Relaxed structures: Sr2CaPbS4

In Sr2CaPbS4, every Ca atom was replaced by Mg, Zn, Cd or Ba. Each began in the structure of Sr2CaPbS4, and the atoms and the lattice relaxed within its symmetry.

Sr2CaPbS4 (P2/m), relaxed in mBEEF (VASP):
{"group": "P2/m", "cell": {"a": 7.31, "b": 4.229, "c": 7.345, "beta": 109.45}, "sites": [["Ca", "1e", 0.5, 0.5, 0], ["Pb", "1g", 0.5, 0, 0.5], ["S", "2m", 0.2579, 0, 0.7586], ["S", "2n", 0.2537, 0.5, 0.2446], ["Sr", "1a", 0, 0, 0], ["Sr", "1f", 0, 0.5, 0.5]]}

Sr2CaPbS4 (P2/m), relaxed in LDA (SIESTA):
{"group": "P2/m", "cell": {"a": 7.127, "b": 4.126, "c": 7.179, "beta": 109.43}, "sites": [["Ca", "1e", 0.5, 0.5, 0], ["Pb", "1g", 0.5, 0, 0.5], ["S", "2m", 0.2586, 0, 0.7608], ["S", "2n", 0.2526, 0.5, 0.242], ["Sr", "1a", 0, 0, 0], ["Sr", "1f", 0, 0.5, 0.5]]}

Sr2MgPbS4 (P2/m), relaxed in PBEsol (our DFT code):
{"group": "P2/m", "cell": {"a": 7.029, "b": 4.096, "c": 7.144, "beta": 109.46}, "sites": [["Mg", "1e", 0.5, 0.5, 0], ["Pb", "1g", 0.5, 0, 0.5], ["S", "2m", 0.2705, 0, 0.7713], ["S", "2n", 0.2607, 0.5, 0.2361], ["Sr", "1a", 0, 0, 0], ["Sr", "1f", 0, 0.5, 0.5]]}

Sr2MgPbS4 (P2/m), relaxed in mBEEF (VASP):
{"group": "P2/m", "cell": {"a": 7.114, "b": 4.152, "c": 7.225, "beta": 109.38}, "sites": [["Mg", "1e", 0.5, 0.5, 0], ["Pb", "1g", 0.5, 0, 0.5], ["S", "2m", 0.2712, 0, 0.7714], ["S", "2n", 0.2642, 0.5, 0.2348], ["Sr", "1a", 0, 0, 0], ["Sr", "1f", 0, 0.5, 0.5]]}

Sr2MgPbS4 (P2/m), relaxed in LDA (SIESTA):
{"group": "P2/m", "cell": {"a": 6.981, "b": 4.074, "c": 7.107, "beta": 109.5}, "sites": [["Mg", "1e", 0.5, 0.5, 0], ["Pb", "1g", 0.5, 0, 0.5], ["S", "2m", 0.2703, 0, 0.772], ["S", "2n", 0.2597, 0.5, 0.2354], ["Sr", "1a", 0, 0, 0], ["Sr", "1f", 0, 0.5, 0.5]]}

Sr2ZnPbS4 (P2/m), unstable to distortion according to a learned potential, relaxed in PBEsol (our DFT code):
{"group": "P2/m", "cell": {"a": 6.888, "b": 4.146, "c": 7.084, "beta": 109.0}, "sites": [["Pb", "1g", 0.5, 0, 0.5], ["S", "2m", 0.2627, 0, 0.7644], ["S", "2n", 0.279, 0.5, 0.2206], ["Sr", "1a", 0, 0, 0], ["Sr", "1f", 0, 0.5, 0.5], ["Zn", "1e", 0.5, 0.5, 0]]}

Sr2ZnPbS4 (P2/m), unstable to distortion according to a learned potential, relaxed in mBEEF (VASP):
{"group": "P2/m", "cell": {"a": 7.022, "b": 4.3, "c": 7.167, "beta": 106.47}, "sites": [["Pb", "1g", 0.5, 0, 0.5], ["S", "2m", 0.2374, 0, 0.7391], ["S", "2n", 0.2931, 0.5, 0.2085], ["Sr", "1a", 0, 0, 0], ["Sr", "1f", 0, 0.5, 0.5], ["Zn", "1e", 0.5, 0.5, 0]]}

Sr2ZnPbS4 (P2/m), unstable to distortion according to a learned potential, relaxed in LDA (SIESTA):
{"group": "P2/m", "cell": {"a": 6.88, "b": 4.06, "c": 7.075, "beta": 109.61}, "sites": [["Pb", "1g", 0.5, 0, 0.5], ["S", "2m", 0.2766, 0, 0.7779], ["S", "2n", 0.2664, 0.5, 0.2297], ["Sr", "1a", 0, 0, 0], ["Sr", "1f", 0, 0.5, 0.5], ["Zn", "1e", 0.5, 0.5, 0]]}

Sr2CdPbS4 (P2/m), relaxed in PBEsol (our DFT code):
{"group": "P2/m", "cell": {"a": 7.067, "b": 4.133, "c": 7.198, "beta": 109.95}, "sites": [["Cd", "1e", 0.5, 0.5, 0], ["Pb", "1g", 0.5, 0, 0.5], ["S", "2m", 0.2677, 0, 0.7676], ["S", "2n", 0.2545, 0.5, 0.2426], ["Sr", "1a", 0, 0, 0], ["Sr", "1f", 0, 0.5, 0.5]]}

Sr2CdPbS4 (P2/m), relaxed in mBEEF (VASP):
{"group": "P2/m", "cell": {"a": 7.201, "b": 4.2, "c": 7.314, "beta": 109.91}, "sites": [["Cd", "1e", 0.5, 0.5, 0], ["Pb", "1g", 0.5, 0, 0.5], ["S", "2m", 0.2663, 0, 0.7656], ["S", "2n", 0.255, 0.5, 0.2441], ["Sr", "1a", 0, 0, 0], ["Sr", "1f", 0, 0.5, 0.5]]}

Sr2CdPbS4 (P2/m), relaxed in LDA (SIESTA):
{"group": "P2/m", "cell": {"a": 7.004, "b": 4.11, "c": 7.148, "beta": 109.95}, "sites": [["Cd", "1e", 0.5, 0.5, 0], ["Pb", "1g", 0.5, 0, 0.5], ["S", "2m", 0.2679, 0, 0.7686], ["S", "2n", 0.2546, 0.5, 0.2409], ["Sr", "1a", 0, 0, 0], ["Sr", "1f", 0, 0.5, 0.5]]}

Sr2BaPbS4 (P2/m), relaxed in PBEsol (our DFT code):
{"group": "P2/m", "cell": {"a": 7.387, "b": 4.276, "c": 7.434, "beta": 109.36}, "sites": [["Ba", "1f", 0, 0.5, 0.5], ["Pb", "1g", 0.5, 0, 0.5], ["S", "2m", 0.2587, 0, 0.7607], ["S", "2n", 0.2529, 0.5, 0.2435], ["Sr", "1a", 0, 0, 0], ["Sr", "1e", 0.5, 0.5, 0]]}

Sr2BaPbS4 (P2/m), relaxed in mBEEF (VASP):
{"group": "P2/m", "cell": {"a": 7.519, "b": 4.354, "c": 7.557, "beta": 109.4}, "sites": [["Ba", "1f", 0, 0.5, 0.5], ["Pb", "1g", 0.5, 0, 0.5], ["S", "2m", 0.2585, 0, 0.76], ["S", "2n", 0.2533, 0.5, 0.2443], ["Sr", "1a", 0, 0, 0], ["Sr", "1e", 0.5, 0.5, 0]]}

Sr2BaPbS4 (P2/m), relaxed in LDA (SIESTA):
{"group": "P2/m", "cell": {"a": 7.337, "b": 4.25, "c": 7.39, "beta": 109.38}, "sites": [["Ba", "1f", 0, 0.5, 0.5], ["Pb", "1g", 0.5, 0, 0.5], ["S", "2m", 0.2589, 0, 0.7619], ["S", "2n", 0.2525, 0.5, 0.2422], ["Sr", "1a", 0, 0, 0], ["Sr", "1e", 0.5, 0.5, 0]]}
